TiNbAu8 (P4/m)

This crystal was built from TiAu4 (I4/m) by replacing 50% of the Ti by Nb in an ordered pattern.

We optimised the atoms and lattice with plane-wave r2SCAN in our DFT code, keeping the symmetry. For comparison we relaxed it with the hybrid HSE06 (our DFT code) and PBEsol (our DFT code).

Computing times, on virtual CPUs of a shared AMD EPYC server
Method | k-points | One run
r2SCAN (our DFT code) | 8×5×5 | 3.7 min on 2 CPUs
PBEsol (our DFT code) | 8×5×5 | 96 s on 1 CPU
MS1 (VASP) | 8×5×5 | not given
r2SCAN (our DFT code, second run) | 8×5×5 | 2 min on 1 CPU
HSE06 (our DFT code) | 8×5×5 | 96 s on 16 CPUs
One run is the wall time to compute the 10-atom cell from scratch, at fixed geometry with those k-points, plus any analysis of its bands, orbitals and charges, which differs between methods.

r2SCAN tends to overstate a metal's moments. HSE06 tends to make a metal's bands too wide and its moments too large, so a GGA is often nearer to measurement. The density of states is a broadened average over interpolated bands, and can be 20% or more from the value at the Fermi level itself. The spins were started parallel, and another order may lie lower.

Formation energy (eV/atom): r2SCAN gives −0.176, HSE06 gives −0.168, PBEsol gives −0.196
Spin moment per atom (μB): r2SCAN gives 0.14, HSE06 gives 0.14, PBEsol gives 0.05
Volume per atom (Å³): r2SCAN gives 17.25, HSE06 gives 17.24, PBEsol gives 16.74
Bulk modulus (GPa): r2SCAN gives 163, PBEsol gives 183
Density of states within 0.4 eV of E_F (states/eV per atom): r2SCAN gives 0.53, HSE06 gives 0.27, PBEsol gives 0.75

It has no band gap in r2SCAN, and the states at the Fermi level are mainly Nb d and Ti d. It has none in HSE06 either.

At 0 K, PBEsol finds no imaginary vibration at the zone centre. Its r2SCAN energy of mixing from TiAu4 and NbAu4 in the I4/m structure is −7 meV/atom.

The crystal is tetragonal (P4/m). Its primitive cell in fractional coordinates:
a, b, c = 4.013, 6.556, 6.556 Å; α, β, γ = 90°, 90°, 90°
Nb 0 0 0
Ti 0.5 0.5 0.5
Au 0 0.6036 0.7937
Au 0.5 0.1059 0.2956
Au 0.5 0.8941 0.7044
Au 0 0.3964 0.2063
Au 0 0.7937 0.3964
Au 0.5 0.2956 0.8941
Au 0.5 0.7044 0.1059
Au 0 0.2063 0.6036